Relaxed structures: Sc2FeZnC

In Sc2FeZnC, a fraction x of the C atoms was replaced by B. Every composition used one cell of 15 atoms with 3 of these sites, and the atoms and the lattice relaxed.

Sc2FeZnC (C2/m), relaxed in r2SCAN (VASP):
{"group": "C2/m", "cell": {"a": 6.445, "b": 6.444, "c": 3.603, "beta": 90.01}, "sites": [["C", "2c", 0, 0, 0.5], ["Fe", "2a", 0, 0, 0], ["Sc", "4f", 0.25, 0.25, 0.5], ["Zn", "2b", 0, 0.5, 0]]}

Sc2FeZnC (C2/m), relaxed in PBEsol (VASP):
{"group": "C2/m", "cell": {"a": 6.374, "b": 6.373, "c": 3.597, "beta": 90.01}, "sites": [["C", "2c", 0, 0, 0.5], ["Fe", "2a", 0, 0, 0], ["Sc", "4f", 0.25, 0.25, 0.5], ["Zn", "2b", 0, 0.5, 0]]}

Sc6Fe3Zn3BC2 (C2/m), relaxed in PBEsol (VASP):
{"group": "C2/m", "cell": {"a": 9.692, "b": 6.407, "c": 7.364, "beta": 101.59}, "sites": [["B", "2a", 0, 0, 0], ["C", "4i", 0.1654, 0.5, 0.6628], ["Fe", "2d", 0, 0.5, 0.5], ["Fe", "4i", 0.1713, 0, 0.1693], ["Sc", "4f", 0.25, 0.25, 0.5], ["Sc", "8j", 0.0807, 0.2544, 0.828], ["Zn", "2c", 0, 0, 0.5], ["Zn", "4i", 0.1719, 0.5, 0.1596]]}

Sc6Fe3Zn3B2C (C2/m), spin-polarized, unstable to distortion according to a learned potential, relaxed in PBEsol (VASP):
{"group": "C2/m", "cell": {"a": 9.762, "b": 6.458, "c": 7.407, "beta": 101.41}, "sites": [["B", "4i", 0.1676, 0, 0.1708], ["C", "2d", 0, 0.5, 0.5], ["Fe", "2a", 0, 0, 0], ["Fe", "4i", 0.1591, 0.5, 0.6704], ["Sc", "4e", 0.25, 0.25, 0], ["Sc", "8j", 0.091, 0.2557, 0.3427], ["Zn", "2b", 0, 0.5, 0], ["Zn", "4i", 0.154, 0, 0.6799]]}

Sc2FeZnB (C2/m), spin-polarized, relaxed in r2SCAN (VASP):
{"group": "C2/m", "cell": {"a": 6.619, "b": 6.615, "c": 3.743, "beta": 90.04}, "sites": [["B", "2c", 0, 0, 0.5], ["Fe", "2a", 0, 0, 0], ["Sc", "4f", 0.25, 0.25, 0.5], ["Zn", "2b", 0, 0.5, 0]]}

Sc2FeZnB (started in C2/m), spin-polarized, relaxed in PBEsol (VASP):
{"group": "Cmmm", "cell": {"a": 6.511, "b": 6.514, "c": 3.688}, "sites": [["B", "2d", 0, 0, 0.5], ["Fe", "2a", 0, 0, 0], ["Sc", "4f", 0.25, 0.25, 0.5], ["Zn", "2b", 0, 0.5, 0]]}
